Crystal record: Sc4InAl2N7 (R-3m)

The starting structure is that of ScN (Fm-3m), with 1/7 of the Sc replaced by In and 2/7 of the Sc replaced by Al in one ordered arrangement.

Structure relaxed by r2SCAN in our DFT code. Relaxed separately: PBEsol (our DFT code) and the machine-learned potential MACE-MPA-0.

Computing times, on virtual CPUs of a shared Intel Xeon server
Method | k-points | One run
r2SCAN (our DFT code) | 9×9×9 | 2 min on 2 CPUs
r2SCAN (VASP) | 9×9×9 | not given
PBEsol (our DFT code) | 9×9×9 | 1.7 min on 2 CPUs
r2SCAN+D3(BJ) (our DFT code) | 9×9×9 | 2.1 min on 1 CPU
r2SCAN0 (our DFT code) | 4×4×4 | 40 s on 8 CPUs
HSE06 (our DFT code) | 4×4×4 | 39 s on 4 CPUs
MACE-MPA-0 | n/a | under 1 s on 1 CPU
One run is the wall time to compute the 14-atom cell from scratch, at fixed geometry with those k-points, plus any analysis of its bands, orbitals and charges, which differs between methods. Semilocal runs correct the energies, forces and stresses of r2SCAN0 (our DFT code) and HSE06 (our DFT code) for a coarse k-mesh, and a single run's time leaves them out.

The crystal is trigonal, R-3m (No. 166, hexagonal axes), with a = 3.119 Å, c = 53.243 Å. Its sites are N 6c (0, 0, 0.3595), 6c (0, 0, 0.0747), 6c (0, 0, 0.2094), 3b (0, 0, 1/2); Al 6c (0, 0, 0.1450); Sc 6c (0, 0, 0.2833), 6c (0, 0, 0.4327); In 3a (0, 0, 0). Sc has 6 N at 2.20 to 2.23 Å; Al has 6 N at 2.12 to 2.14 Å; In has 6 N at 2.28 Å.

Property | Method and value
Formation energy (eV/atom) | r2SCAN gives −1.558, PBEsol gives −1.456, MACE-MPA-0 gives −1.351
Bulk modulus (GPa) | PBEsol gives 218, MACE-MPA-0 gives 200
Shear modulus (GPa) | PBEsol gives 140, MACE-MPA-0 gives 118

At 0 K, PBEsol finds no imaginary vibration at the zone centre.